AgGaAl (R-3m)

AgGaAl was derived from AuGaAl (R-3m; itself made from AuGa2 by substitution) by replacing Au by Ag.

How was it computed?
We optimised the atoms and lattice with plane-wave PBEsol in GPAW, keeping the symmetry. For comparison we relaxed it with the machine-learned potential PET-OMat-S.

Computing times, on virtual CPUs of a shared server
Method | k-points | One run
PBEsol (GPAW) | 10×10×10 | 2.1 min on 6 CPUs
PET-OMat-S | n/a | under 1 s on 1 CPU
One run is the wall time to compute the 6-atom cell from scratch, at fixed geometry with those k-points, plus any analysis of its bands, orbitals and charges, which differs between methods.

The density of states is a broadened average over interpolated bands, and can be 20% or more from the value at the Fermi level itself.

Where are the atoms?
The crystal is trigonal, R-3m (No. 166, hexagonal axes), with a = 4.288 Å, c = 20.953 Å. Its sites are Al 6c (0, 0, 0.3750); Ga 6c (0, 0, 0.1244); Ag 6c (0, 0, 0.2506).

What is known of its stability?
At 0 K, PET-OMat-S finds no imaginary vibration in a supercell of 24 atoms.

What does the calculation predict?
Property | Method and value
Formation energy (eV/atom) | PBEsol gives −0.018, PET-OMat-S gives 0.012
Volume per atom (Å³) | PBEsol gives 18.53, PET-OMat-S gives 19.48
Bulk modulus (GPa) | PET-OMat-S gives 59
Density of states at E_F (states/eV per atom) | PBEsol gives 0.31

It has no band gap in PBEsol.